Orthorhombic HfTiCN from first principles

This crystal was derived from HfMoCN (Pmn21; itself made from MoN by substitution) by replacing Mo by Ti.

How was it computed?
Structure relaxed by r2SCAN in a DFT program. Relaxed separately: PBEsol.

Computing times, on virtual CPUs of a shared AMD EPYC server
Method | k-points | One run
r2SCAN | 12×7×7 | 84 s on 1 CPU
PBEsol | 12×7×7 | 79 s on 1 CPU
r2SCAN+D3(BJ) | 12×7×7 | 53 s on 1 CPU
HSE06 | 10×6×6 | 80 s on 4 CPUs
PBEsol+DMFT (w2dynamics) | 12×6×6 | not given
One run is the wall time to compute the 8-atom cell from scratch, at fixed geometry with those k-points, plus any analysis of its bands, orbitals and charges, which differs between methods. DMFT's k-points and times are for primitive cells, which can have fewer atoms, and one run covers its bands and all the iterations of its loop.

The formation energy's elemental references include diamond-cubic C. The resistivity is only the part that phonons cause in a perfect, ordered crystal, by the Boltzmann equation with harmonic phonons and no thermal expansion. In tests, half of 74 compounds measured 1.1 to 2 times r2SCAN's value, or 1.2 to 2.1 times PBEsol's, in part from their defects. A quarter measured more, carbides often several times as much, and a few about a third less than was computed. Spin-orbit coupling is left out, and can matter with Hf: in tests with Ta, W, Re, Ir and Pt, leaving it out put the resistivity 4 to 36% low. The mean over directions is the inverse of the mean conductivity, and is near a polycrystal's value.

What does the calculation predict?
Property | r2SCAN | PBEsol
Formation energy (eV/atom) | −1.144 | −1.042
Volume per atom (Å³) | 11.54 | 11.32
Resistivity from phonons at 300 K (mean over directions), in μΩ cm | 26.9 | 28.0
Bulk modulus (GPa) | n/a | 243

It has no band gap in r2SCAN, and the states at the Fermi level are mainly Ti d and Hf d. It has none in HSE06 either. Dynamical mean-field theory (PBEsol+DMFT in w2dynamics; U = 4.6 eV and J = 0.57 eV on Ti d; a static U of 6 eV on N p) describes the paramagnet at 600 K. Such results depend on U and J, and some true Mott insulators stay metals. The paramagnet is a Fermi liquid. It has a mass enhancement of 1.1 and no large unscreened d moment.

What is known of its stability?
At 0 K, r2SCAN finds no imaginary vibration in a supercell of 128 atoms.

Where are the atoms?
The crystal is orthorhombic (Pmn21). Its primitive cell in POSCAR format:
HfTiCN
1.0
3.1356 0 0
0 5.4226 0
0 0 5.4289
C N Ti Hf
2 2 2 2
Direct
0.5 0.5042 0.1651
0 0.4958 0.6651
0 0.0077 0.3372
0.5 0.9923 0.8372
0 0.7375 0.9973
0.5 0.2625 0.4973
0 0.2413 0.0004
0.5 0.7587 0.5004